Relaxed structures: Ru3Ge2

In Ru3Ge2, every Ge atom was replaced by Al or Si. Each began in the structure of Ru3Ge2, and the atoms and the lattice relaxed within its symmetry.

Ru3Ge2 (P-6m2), unstable to distortion according to a learned potential, relaxed in PBEsol (Quantum ESPRESSO):
{"group": "P-6m2", "cell": {"a": 4.121, "c": 5.186}, "sites": [["Ge", "1a", 0, 0, 0], ["Ge", "1d", "1/3", "2/3", 0.5], ["Ru", "1b", 0, 0, 0.5], ["Ru", "2i", "2/3", "1/3", 0.2357]]}

Ru3Ge2 (P-6m2), unstable to distortion according to a learned potential, relaxed in LDA (VASP):
{"group": "P-6m2", "cell": {"a": 4.108, "c": 5.153}, "sites": [["Ge", "1a", 0, 0, 0], ["Ge", "1d", "1/3", "2/3", 0.5], ["Ru", "1b", 0, 0, 0.5], ["Ru", "2i", "2/3", "1/3", 0.2349]]}

Ru3Ge2 (P-6m2), unstable to distortion according to a learned potential, relaxed in r2SCAN+rVV10 (VASP):
{"group": "P-6m2", "cell": {"a": 4.128, "c": 5.212}, "sites": [["Ge", "1a", 0, 0, 0], ["Ge", "1d", "1/3", "2/3", 0.5], ["Ru", "1b", 0, 0, 0.5], ["Ru", "2i", "2/3", "1/3", 0.2349]]}

Ru3Al2 (P-6m2), unstable to distortion according to a learned potential, relaxed in r2SCAN (VASP):
{"group": "P-6m2", "cell": {"a": 4.216, "c": 5.011}, "sites": [["Al", "1a", 0, 0, 0], ["Al", "1d", "1/3", "2/3", 0.5], ["Ru", "1b", 0, 0, 0.5], ["Ru", "2i", "2/3", "1/3", 0.234]]}

Ru3Al2 (P-6m2), unstable to distortion according to a learned potential, relaxed in PBEsol (Quantum ESPRESSO):
{"group": "P-6m2", "cell": {"a": 4.197, "c": 4.991}, "sites": [["Al", "1a", 0, 0, 0], ["Al", "1d", "1/3", "2/3", 0.5], ["Ru", "1b", 0, 0, 0.5], ["Ru", "2i", "2/3", "1/3", 0.235]]}

Ru3Al2 (P-6m2), unstable to distortion according to a learned potential, relaxed in LDA (VASP):
{"group": "P-6m2", "cell": {"a": 4.178, "c": 4.951}, "sites": [["Al", "1a", 0, 0, 0], ["Al", "1d", "1/3", "2/3", 0.5], ["Ru", "1b", 0, 0, 0.5], ["Ru", "2i", "2/3", "1/3", 0.2338]]}

Ru3Al2 (P-6m2), unstable to distortion according to a learned potential, relaxed in r2SCAN+rVV10 (VASP):
{"group": "P-6m2", "cell": {"a": 4.206, "c": 5.005}, "sites": [["Al", "1a", 0, 0, 0], ["Al", "1d", "1/3", "2/3", 0.5], ["Ru", "1b", 0, 0, 0.5], ["Ru", "2i", "2/3", "1/3", 0.234]]}

Ru3Si2 (P-6m2), unstable to distortion according to a learned potential, relaxed in LDA (VASP):
{"group": "P-6m2", "cell": {"a": 4.001, "c": 5.134}, "sites": [["Ru", "1b", 0, 0, 0.5], ["Ru", "2i", "2/3", "1/3", 0.2334], ["Si", "1a", 0, 0, 0], ["Si", "1d", "1/3", "2/3", 0.5]]}

Ru3Si2 (P-6m2), unstable to distortion according to a learned potential, relaxed in r2SCAN+rVV10 (VASP):
{"group": "P-6m2", "cell": {"a": 4.022, "c": 5.188}, "sites": [["Ru", "1b", 0, 0, 0.5], ["Ru", "2i", "2/3", "1/3", 0.2334], ["Si", "1a", 0, 0, 0], ["Si", "1d", "1/3", "2/3", 0.5]]}

Ru3Si2 (P-6m2), held on the lattice of Ru3Ge2, relaxed in r2SCAN (VASP):
{"group": "P-6m2", "cell": {"a": 4.138, "c": 5.226}, "sites": [["Ru", "1b", 0, 0, 0.5], ["Ru", "2i", "2/3", "1/3", 0.2336], ["Si", "1a", 0, 0, 0], ["Si", "1d", "1/3", "2/3", 0.5]]}

Ru3Si2 (P-6m2), held on the lattice of Ru3Ge2, relaxed in PBEsol (Quantum ESPRESSO):
{"group": "P-6m2", "cell": {"a": 4.121, "c": 5.186}, "sites": [["Ru", "1b", 0, 0, 0.5], ["Ru", "2i", "2/3", "1/3", 0.2342], ["Si", "1a", 0, 0, 0], ["Si", "1d", "1/3", "2/3", 0.5]]}

Ru3Si2 (P-6m2), held on the lattice of Ru3Ge2, relaxed in LDA (VASP):
{"group": "P-6m2", "cell": {"a": 4.108, "c": 5.153}, "sites": [["Ru", "1b", 0, 0, 0.5], ["Ru", "2i", "2/3", "1/3", 0.2335], ["Si", "1a", 0, 0, 0], ["Si", "1d", "1/3", "2/3", 0.5]]}

Ru3Si2 (P-6m2), held on the lattice of Ru3Ge2, relaxed in r2SCAN+rVV10 (VASP):
{"group": "P-6m2", "cell": {"a": 4.128, "c": 5.212}, "sites": [["Ru", "1b", 0, 0, 0.5], ["Ru", "2i", "2/3", "1/3", 0.2336], ["Si", "1a", 0, 0, 0], ["Si", "1d", "1/3", "2/3", 0.5]]}
